Relaxed structures: BaMg2Sb2

Hydrostatic pressure was applied to BaMg2Sb2. The atoms and the lattice relaxed at each pressure.

BaMg2Sb2 (P-3m1), relaxed in AM05 (Quantum ESPRESSO):
{"group": "P-3m1", "cell": {"a": 4.77, "c": 8.094}, "sites": [["Ba", "1a", 0, 0, 0], ["Mg", "2d", "1/3", "2/3", 0.624], ["Sb", "2d", "1/3", "2/3", 0.2662]]}

BaMg2Sb2 (P-3m1), relaxed in LAK (VASP):
{"group": "P-3m1", "cell": {"a": 4.841, "c": 8.285}, "sites": [["Ba", "1a", 0, 0, 0], ["Mg", "2d", "1/3", "2/3", 0.6221], ["Sb", "2d", "1/3", "2/3", 0.2704]]}

BaMg2Sb2 (P-3m1), at 1.5 GPa, relaxed in PBEsol (VASP):
{"group": "P-3m1", "cell": {"a": 4.709, "c": 7.955}, "sites": [["Ba", "1a", 0, 0, 0], ["Mg", "2d", "1/3", "2/3", 0.6249], ["Sb", "2d", "1/3", "2/3", 0.2634]]}

BaMg2Sb2 (P-3m1), at 1.5 GPa, relaxed in AM05 (Quantum ESPRESSO):
{"group": "P-3m1", "cell": {"a": 4.715, "c": 7.988}, "sites": [["Ba", "1a", 0, 0, 0], ["Mg", "2d", "1/3", "2/3", 0.6243], ["Sb", "2d", "1/3", "2/3", 0.2648]]}

BaMg2Sb2 (P-3m1), at 1.5 GPa, relaxed in LAK (VASP):
{"group": "P-3m1", "cell": {"a": 4.783, "c": 8.183}, "sites": [["Ba", "1a", 0, 0, 0], ["Mg", "2d", "1/3", "2/3", 0.6223], ["Sb", "2d", "1/3", "2/3", 0.2693]]}

BaMg2Sb2 (P-3m1), at 3 GPa, relaxed in PBEsol (VASP):
{"group": "P-3m1", "cell": {"a": 4.664, "c": 7.863}, "sites": [["Ba", "1a", 0, 0, 0], ["Mg", "2d", "1/3", "2/3", 0.6252], ["Sb", "2d", "1/3", "2/3", 0.2622]]}

BaMg2Sb2 (P-3m1), at 3 GPa, relaxed in AM05 (Quantum ESPRESSO):
{"group": "P-3m1", "cell": {"a": 4.668, "c": 7.896}, "sites": [["Ba", "1a", 0, 0, 0], ["Mg", "2d", "1/3", "2/3", 0.6246], ["Sb", "2d", "1/3", "2/3", 0.2637]]}

BaMg2Sb2 (P-3m1), at 3 GPa, relaxed in LAK (VASP):
{"group": "P-3m1", "cell": {"a": 4.733, "c": 8.095}, "sites": [["Ba", "1a", 0, 0, 0], ["Mg", "2d", "1/3", "2/3", 0.6225], ["Sb", "2d", "1/3", "2/3", 0.2683]]}

BaMg2Sb2 (P-3m1), at 4.5 GPa, relaxed in PBEsol (VASP):
{"group": "P-3m1", "cell": {"a": 4.625, "c": 7.783}, "sites": [["Ba", "1a", 0, 0, 0], ["Mg", "2d", "1/3", "2/3", 0.6254], ["Sb", "2d", "1/3", "2/3", 0.2612]]}

BaMg2Sb2 (P-3m1), at 4.5 GPa, relaxed in AM05 (Quantum ESPRESSO):
{"group": "P-3m1", "cell": {"a": 4.627, "c": 7.814}, "sites": [["Ba", "1a", 0, 0, 0], ["Mg", "2d", "1/3", "2/3", 0.6247], ["Sb", "2d", "1/3", "2/3", 0.2627]]}

BaMg2Sb2 (P-3m1), at 4.5 GPa, relaxed in LAK (VASP):
{"group": "P-3m1", "cell": {"a": 4.689, "c": 8.017}, "sites": [["Ba", "1a", 0, 0, 0], ["Mg", "2d", "1/3", "2/3", 0.6225], ["Sb", "2d", "1/3", "2/3", 0.2674]]}
